Relaxed structures: AlSb

A uniaxial stress strained AlSb along [110]. Positive strain is tensile. The atoms and the rest of the lattice relaxed, so that the only stress is the imposed one.

AlSb (F-43m), relaxed in PBE+D3 (VASP):
{"group": "F-43m", "cell": {"a": 6.196}, "sites": [["Al", "4a", 0, 0, 0], ["Sb", "4d", 0.25, 0.25, 0.75]]}

AlSb (F-43m), relaxed in revPBE+D3 (SIESTA):
{"group": "F-43m", "cell": {"a": 6.193}, "sites": [["Al", "4a", 0, 0, 0], ["Sb", "4c", 0.25, 0.25, 0.25]]}

AlSb (F-43m), -3% uniaxial strain along [110], relaxed in PBEsol (Quantum ESPRESSO):
{"group": "Imm2", "cell": {"a": 4.222, "b": 4.359, "c": 6.241}, "sites": [["Al", "2a", 0, 0, 0.0025], ["Sb", "2b", 0, 0.5, 0.2475]]}

AlSb (F-43m), -3% uniaxial strain along [110], relaxed in PBE+D3 (VASP):
{"group": "Imm2", "cell": {"a": 4.25, "b": 4.386, "c": 6.282}, "sites": [["Al", "2a", 0, 0, 0.0024], ["Sb", "2b", 0, 0.5, 0.2476]]}

AlSb (F-43m), -3% uniaxial strain along [110], relaxed in revPBE+D3 (SIESTA):
{"group": "Imm2", "cell": {"a": 4.248, "b": 4.381, "c": 6.283}, "sites": [["Al", "2a", 0, 0, 0.9976], ["Sb", "2b", 0, 0.5, 0.7524]]}

AlSb (F-43m), -1.5% uniaxial strain along [110], relaxed in PBEsol (Quantum ESPRESSO):
{"group": "Imm2", "cell": {"a": 4.287, "b": 4.355, "c": 6.199}, "sites": [["Al", "2a", 0, 0, 0.0012], ["Sb", "2b", 0, 0.5, 0.2488]]}

AlSb (F-43m), -1.5% uniaxial strain along [110], relaxed in PBE+D3 (VASP):
{"group": "Imm2", "cell": {"a": 4.316, "b": 4.383, "c": 6.24}, "sites": [["Al", "2a", 0, 0, 0.9988], ["Sb", "2b", 0, 0.5, 0.7512]]}

AlSb (F-43m), -1.5% uniaxial strain along [110], relaxed in revPBE+D3 (SIESTA):
{"group": "Imm2", "cell": {"a": 4.314, "b": 4.38, "c": 6.239}, "sites": [["Al", "2a", 0, 0, 0.0012], ["Sb", "2b", 0, 0.5, 0.2488]]}

AlSb (F-43m), +1.5% uniaxial strain along [110], relaxed in PBEsol (Quantum ESPRESSO):
{"group": "Imm2", "cell": {"a": 4.35, "b": 4.418, "c": 6.11}, "sites": [["Al", "2a", 0, 0, 0.0012], ["Sb", "2b", 0, 0.5, 0.2488]]}

AlSb (F-43m), +1.5% uniaxial strain along [110], relaxed in PBE+D3 (VASP):
{"group": "Imm2", "cell": {"a": 4.379, "b": 4.447, "c": 6.151}, "sites": [["Al", "2a", 0, 0, 0.0012], ["Sb", "2b", 0, 0.5, 0.2488]]}

AlSb (F-43m), +1.5% uniaxial strain along [110], relaxed in revPBE+D3 (SIESTA):
{"group": "Imm2", "cell": {"a": 4.379, "b": 4.445, "c": 6.146}, "sites": [["Al", "2a", 0, 0, 0.9988], ["Sb", "2b", 0, 0.5, 0.7512]]}

AlSb (F-43m), +3% uniaxial strain along [110], relaxed in PBEsol (Quantum ESPRESSO):
{"group": "Imm2", "cell": {"a": 4.348, "b": 4.483, "c": 6.064}, "sites": [["Al", "2a", 0, 0, 0.0024], ["Sb", "2b", 0, 0.5, 0.2476]]}

AlSb (F-43m), +3% uniaxial strain along [110], relaxed in PBE+D3 (VASP):
{"group": "Imm2", "cell": {"a": 4.378, "b": 4.513, "c": 6.105}, "sites": [["Al", "2a", 0, 0, 0.0023], ["Sb", "2b", 0, 0.5, 0.2477]]}

AlSb (F-43m), +3% uniaxial strain along [110], relaxed in revPBE+D3 (SIESTA):
{"group": "Imm2", "cell": {"a": 4.379, "b": 4.511, "c": 6.098}, "sites": [["Al", "2a", 0, 0, 0.0024], ["Sb", "2b", 0, 0.5, 0.2477]]}

AlSb (F-43m), +3% uniaxial strain along [110], other dimensions held, relaxed in PBEsol (Quantum ESPRESSO):
{"group": "Imm2", "cell": {"a": 4.352, "b": 4.483, "c": 6.155}, "sites": [["Al", "2a", 0, 0, 0.0022], ["Sb", "2b", 0, 0.5, 0.2478]]}

AlSb (F-43m), +3% uniaxial strain along [110], other dimensions held, relaxed in PBE+D3 (VASP):
{"group": "Imm2", "cell": {"a": 4.381, "b": 4.513, "c": 6.196}, "sites": [["Al", "2a", 0, 0, 0.0021], ["Sb", "2b", 0, 0.5, 0.2479]]}

AlSb (F-43m), +3% uniaxial strain along [110], other dimensions held, relaxed in revPBE+D3 (SIESTA):
{"group": "Imm2", "cell": {"a": 4.379, "b": 4.511, "c": 6.193}, "sites": [["Al", "2a", 0, 0, 0.9978], ["Sb", "2b", 0, 0.5, 0.7522]]}
